Computed properties of La6GeSe5 (C2/m)

The starting structure is a calculated one from the Alexandria database (agm006119862).

Method
Our DFT code relaxed the cell in r2SCAN, with our DFT code's soft PAW datasets, plane waves to 500 eV, Gaussian smearing of 0.1 eV. That geometry also served for the hybrid HSE06 (our DFT code). A copy was also relaxed with PBEsol (our DFT code).

Computing times, on virtual CPUs of a shared AMD EPYC server
Method | k-points | One run
r2SCAN (our DFT code) | 5×5×5 | 2 min on 1 CPU
r2SCAN (VASP) | 5×5×5 | not given
PBEsol (our DFT code) | 5×5×5 | 86 s on 1 CPU
r2SCAN+SOC (our DFT code) | 5×5×5 | 1.8 min on 4 CPUs
HISS (our DFT code) | 5×5×5 | 73 s on 8 CPUs
HSE06 (our DFT code) | 5×5×5 | 98 s on 8 CPUs
One run is the wall time to compute the 12-atom cell from scratch, at fixed geometry with those k-points, plus any analysis of its bands, orbitals and charges, which differs between methods.

HSE06 tends to make a metal's bands too wide and its moments too large, so a GGA is often nearer to measurement. The density of states is a broadened average over interpolated bands, and can be 20% or more from the value at the Fermi level itself.

Structure
The crystal is monoclinic (C2/m). Its primitive cell in POSCAR format:
La6GeSe5
1.0
3.7615 -6.5167 -0.0012
3.7615 6.5167 -0.0012
-2.506 0 7.1012
Ge Se La
1 5 6
Direct
0 0 0
0.5 0.5 0.5
0.6668 0.3332 0
0.3332 0.6668 0
0.8323 0.1677 0.5
0.1677 0.8323 0.5
0.2451 0.2451 0.7544
0.7549 0.7549 0.2456
0.0819 0.4087 0.2456
0.9181 0.5913 0.7544
0.5913 0.9181 0.7544
0.4087 0.0819 0.2456

Stability
At 0 K, PBEsol finds no imaginary vibration at the zone centre.

Properties
Property | r2SCAN | HSE06 | PBEsol
Formation energy (eV/atom) | −2.104 | n/a | −1.865
Volume per atom (Å³) | 29.01 | n/a | 27.74
Bulk modulus (GPa) | n/a | n/a | 73
Density of states within 0.4 eV of E_F (states/eV per atom) | 0.50 | 0.40 | 0.51
Shear modulus (GPa) | n/a | n/a | 38

It has no band gap in r2SCAN, and the states at the Fermi level are mainly La d. It has none in HISS or HSE06 either. The machine-learned potential PET-OMAD-S disagrees on the shear modulus, giving 19 GPa.